Trigonal MgHg3Ir2Cu6 from first principles

MgHg3Ir2Cu6 was modelled from Mg2IrCu3 (R-3m) by replacing 75% of the Mg by Hg in an ordered pattern.

The geometry is from r2SCAN (our DFT code, 500 eV cutoff) under symmetry constraints. Values from PBEsol (our DFT code), the machine-learned potential PET-MAD-S 1.6 and BEEF-vdW (VASP) follow a separate relaxation.

Computing times, on virtual CPUs of a shared AMD EPYC server
Method | k-points | One run
r2SCAN (our DFT code) | 7×7×7 | 2.5 min on 1 CPU
PBEsol (our DFT code) | 7×7×7 | 1.9 min on 1 CPU
BEEF-vdW (VASP) | 7×7×7 | not given
PET-MAD-S 1.6 | n/a | under 1 s on 1 CPU
One run is the wall time to compute the 12-atom cell from scratch, at fixed geometry with those k-points, plus any analysis of its bands, orbitals and charges, which differs between methods.

BEEF-vdW is a GGA with nonlocal correlation for dispersion forces, fitted with surface chemistry in mind. The density of states is a broadened average over interpolated bands, and can be 20% or more from the value at the Fermi level itself.

The crystal is trigonal, R3m (No. 160, hexagonal axes), with a = 4.868 Å, c = 26.350 Å. Its sites are Hg 3a (0, 0, 0.1947), 3a (0, 0, 0.6857), 3a (0, 0, 0.8081); Mg 3a (0, 0, 0.3154); Cu 9b (0.1669, 0.3338, 0.0821), 9b (0.0003, 0.5001, 0.2505); Ir 3a (0, 0, 0.9989), 3a (0, 0, 0.4996).

At 0 K, r2SCAN finds no imaginary vibration at the zone centre. In r2SCAN it is unstable against its elements.

Property | r2SCAN | PBEsol | PET-MAD-S 1.6 | BEEF-vdW
Formation energy (eV/atom) | 0.075 | 0.066 | 0.064 | 0.134
Volume per atom (Å³) | 15.02 | 14.75 | 14.90 | 16.00
Bulk modulus (GPa) | n/a | 149 | 131 | n/a
Density of states within 0.4 eV of E_F (states/eV per atom) | 0.39 | 0.44 | n/a | 0.44
Shear modulus (GPa) | n/a | 46 | 46 | n/a
Debye temperature from elasticity (K) | n/a | 256 | 257 | n/a

It has no band gap in r2SCAN.